Relaxed structures: Cs4Sr4AsPBi2

In Cs4Sr4AsPBi2, every Cs atom was replaced by K or Rb. Each began in the structure of Cs4Sr4AsPBi2, and the atoms and the lattice relaxed within its symmetry.

Cs4Sr4AsPBi2 (I4mm), relaxed in HSE06 (our DFT code):
{"group": "I4mm", "cell": {"a": 7.915, "c": 17.395}, "sites": [["As", "2a", 0, 0, 0.9081], ["Bi", "4b", 0, 0.5, 0.2161], ["Cs", "2a", 0, 0, 0.128], ["Cs", "2a", 0, 0, 0.625], ["Cs", "4b", 0, 0.5, 0.0006], ["P", "2a", 0, 0, 0.401], ["Sr", "8c", 0.2481, 0.2481, 0.324]]}

Cs4Sr4AsPBi2 (I4mm), relaxed in TM (VASP):
{"group": "I4mm", "cell": {"a": 7.819, "c": 17.243}, "sites": [["As", "2a", 0, 0, 0.9102], ["Bi", "4b", 0, 0.5, 0.2145], ["Cs", "2a", 0, 0, 0.1281], ["Cs", "2a", 0, 0, 0.624], ["Cs", "4b", 0, 0.5, 0.499], ["P", "2a", 0, 0, 0.4038], ["Sr", "8c", 0.2483, 0.2483, 0.3246]]}

Cs4Sr4AsPBi2 (I4mm), relaxed in r2SCAN+SOC (our DFT code):
{"group": "I4mm", "cell": {"a": 7.905, "c": 17.381}, "sites": [["As", "2a", 0, 0, 0.9081], ["Bi", "4b", 0, 0.5, 0.2165], ["Cs", "2a", 0, 0, 0.1269], ["Cs", "2a", 0, 0, 0.6235], ["Cs", "4b", 0, 0.5, 0.0008], ["P", "2a", 0, 0, 0.4017], ["Sr", "8c", 0.2483, 0.2483, 0.3242]]}

Cs4Sr4AsPBi2 (I4mm), relaxed in HSEsol (our DFT code):
{"group": "I4mm", "cell": {"a": 7.813, "c": 17.105}, "sites": [["As", "2a", 0, 0, 0.9092], ["Bi", "4b", 0, 0.5, 0.2154], ["Cs", "2a", 0, 0, 0.1277], ["Cs", "2a", 0, 0, 0.6241], ["Cs", "4b", 0, 0.5, 0], ["P", "2a", 0, 0, 0.4027], ["Sr", "8c", 0.2482, 0.2482, 0.3242]]}

K4Sr4AsPBi2 (I4mm), unstable to distortion according to a learned potential, relaxed in PBEsol (our DFT code):
{"group": "I4mm", "cell": {"a": 7.714, "c": 16.181}, "sites": [["As", "2a", 0, 0, 0.9164], ["Bi", "4b", 0, 0.5, 0.209], ["K", "2a", 0, 0, 0.1241], ["K", "2a", 0, 0, 0.6179], ["K", "4b", 0, 0.5, 0.0023], ["P", "2a", 0, 0, 0.409], ["Sr", "8c", 0.2485, 0.2485, 0.3253]]}

K4Sr4AsPBi2 (I4mm), unstable to distortion according to a learned potential, relaxed in r2SCAN (our DFT code):
{"group": "I4mm", "cell": {"a": 7.804, "c": 16.311}, "sites": [["As", "2a", 0, 0, 0.9159], ["Bi", "4b", 0, 0.5, 0.2098], ["K", "2a", 0, 0, 0.1235], ["K", "2a", 0, 0, 0.6176], ["K", "4b", 0, 0.5, 0.0026], ["P", "2a", 0, 0, 0.4091], ["Sr", "8c", 0.2485, 0.2485, 0.3251]]}

K4Sr4AsPBi2 (I4mm), unstable to distortion according to a learned potential, relaxed in r2SCAN+SOC (our DFT code):
{"group": "I4mm", "cell": {"a": 7.802, "c": 16.311}, "sites": [["As", "2a", 0, 0, 0.9159], ["Bi", "4b", 0, 0.5, 0.2099], ["K", "2a", 0, 0, 0.1232], ["K", "2a", 0, 0, 0.6172], ["K", "4b", 0, 0.5, 0.003], ["P", "2a", 0, 0, 0.409], ["Sr", "8c", 0.2485, 0.2485, 0.3251]]}

K4Sr4AsPBi2 (I4mm), unstable to distortion according to a learned potential, relaxed in HSEsol (our DFT code):
{"group": "I4mm", "cell": {"a": 7.727, "c": 16.157}, "sites": [["As", "2a", 0, 0, 0.9161], ["Bi", "4b", 0, 0.5, 0.2097], ["K", "2a", 0, 0, 0.1238], ["K", "2a", 0, 0, 0.6176], ["K", "4b", 0, 0.5, 0.0027], ["P", "2a", 0, 0, 0.4089], ["Sr", "8c", 0.2485, 0.2485, 0.325]]}

Rb4Sr4AsPBi2 (I4mm), relaxed in PBEsol (our DFT code):
{"group": "I4mm", "cell": {"a": 7.759, "c": 16.604}, "sites": [["As", "2a", 0, 0, 0.9129], ["Bi", "4b", 0, 0.5, 0.2117], ["P", "2a", 0, 0, 0.4058], ["Rb", "2a", 0, 0, 0.1267], ["Rb", "2a", 0, 0, 0.6219], ["Rb", "4b", 0, 0.5, 0.0007], ["Sr", "8c", 0.2484, 0.2484, 0.3248]]}

Rb4Sr4AsPBi2 (I4mm), relaxed in r2SCAN (our DFT code):
{"group": "I4mm", "cell": {"a": 7.855, "c": 16.783}, "sites": [["As", "2a", 0, 0, 0.9122], ["Bi", "4b", 0, 0.5, 0.2128], ["P", "2a", 0, 0, 0.4055], ["Rb", "2a", 0, 0, 0.1262], ["Rb", "2a", 0, 0, 0.6216], ["Rb", "4b", 0, 0.5, 0.001], ["Sr", "8c", 0.2484, 0.2484, 0.3246]]}

Rb4Sr4AsPBi2 (I4mm), relaxed in TM (VASP):
{"group": "I4mm", "cell": {"a": 7.766, "c": 16.694}, "sites": [["As", "2a", 0, 0, 0.9144], ["Bi", "4b", 0, 0.5, 0.2108], ["P", "2a", 0, 0, 0.4074], ["Rb", "2a", 0, 0, 0.1278], ["Rb", "2a", 0, 0, 0.6225], ["Rb", "4b", 0, 0.5, 0.4991], ["Sr", "8c", 0.2485, 0.2485, 0.3249]]}

Rb4Sr4AsPBi2 (I4mm), relaxed in r2SCAN+SOC (our DFT code):
{"group": "I4mm", "cell": {"a": 7.852, "c": 16.787}, "sites": [["As", "2a", 0, 0, 0.9122], ["Bi", "4b", 0, 0.5, 0.2129], ["P", "2a", 0, 0, 0.4054], ["Rb", "2a", 0, 0, 0.1259], ["Rb", "2a", 0, 0, 0.6212], ["Rb", "4b", 0, 0.5, 0.0014], ["Sr", "8c", 0.2484, 0.2484, 0.3246]]}

Rb4Sr4AsPBi2 (I4mm), relaxed in HSEsol (our DFT code):
{"group": "I4mm", "cell": {"a": 7.769, "c": 16.585}, "sites": [["As", "2a", 0, 0, 0.9128], ["Bi", "4b", 0, 0.5, 0.2123], ["P", "2a", 0, 0, 0.4058], ["Rb", "2a", 0, 0, 0.1265], ["Rb", "2a", 0, 0, 0.6217], ["Rb", "4b", 0, 0.5, 0.001], ["Sr", "8c", 0.2484, 0.2484, 0.3246]]}

Rb4Sr4AsPBi2 (I4mm), held on the lattice of Cs4Sr4AsPBi2, relaxed in HSE06 (our DFT code):
{"group": "I4mm", "cell": {"a": 7.915, "c": 17.397}, "sites": [["As", "2a", 0, 0, 0.9097], ["Bi", "4b", 0, 0.5, 0.2135], ["P", "2a", 0, 0, 0.4015], ["Rb", "2a", 0, 0, 0.1272], ["Rb", "2a", 0, 0, 0.625], ["Rb", "4b", 0, 0.5, 0.0031], ["Sr", "8c", 0.2481, 0.2481, 0.3237]]}

Rb4Sr4AsPBi2 (I4mm), held on the lattice of Cs4Sr4AsPBi2, relaxed in PBEsol (our DFT code):
{"group": "I4mm", "cell": {"a": 7.799, "c": 17.093}, "sites": [["As", "2a", 0, 0, 0.9111], ["Bi", "4b", 0, 0.5, 0.2123], ["P", "2a", 0, 0, 0.4033], ["Rb", "2a", 0, 0, 0.1269], ["Rb", "2a", 0, 0, 0.6239], ["Rb", "4b", 0, 0.5, 0.0022], ["Sr", "8c", 0.2483, 0.2483, 0.3243]]}

Rb4Sr4AsPBi2 (I4mm), held on the lattice of Cs4Sr4AsPBi2, relaxed in r2SCAN (our DFT code):
{"group": "I4mm", "cell": {"a": 7.909, "c": 17.376}, "sites": [["As", "2a", 0, 0, 0.9099], ["Bi", "4b", 0, 0.5, 0.2136], ["P", "2a", 0, 0, 0.4025], ["Rb", "2a", 0, 0, 0.1266], ["Rb", "2a", 0, 0, 0.624], ["Rb", "4b", 0, 0.5, 0.0027], ["Sr", "8c", 0.2483, 0.2483, 0.3239]]}

Rb4Sr4AsPBi2 (I4mm), held on the lattice of Cs4Sr4AsPBi2, relaxed in r2SCAN+SOC (our DFT code):
{"group": "I4mm", "cell": {"a": 7.905, "c": 17.38}, "sites": [["As", "2a", 0, 0, 0.91], ["Bi", "4b", 0, 0.5, 0.2137], ["P", "2a", 0, 0, 0.4025], ["Rb", "2a", 0, 0, 0.1263], ["Rb", "2a", 0, 0, 0.6234], ["Rb", "4b", 0, 0.5, 0.003], ["Sr", "8c", 0.2483, 0.2483, 0.324]]}

Rb4Sr4AsPBi2 (I4mm), held on the lattice of Cs4Sr4AsPBi2, relaxed in HSEsol (our DFT code):
{"group": "I4mm", "cell": {"a": 7.813, "c": 17.111}, "sites": [["As", "2a", 0, 0, 0.9108], ["Bi", "4b", 0, 0.5, 0.2129], ["P", "2a", 0, 0, 0.4032], ["Rb", "2a", 0, 0, 0.1268], ["Rb", "2a", 0, 0, 0.6238], ["Rb", "4b", 0, 0.5, 0.0026], ["Sr", "8c", 0.2483, 0.2483, 0.324]]}
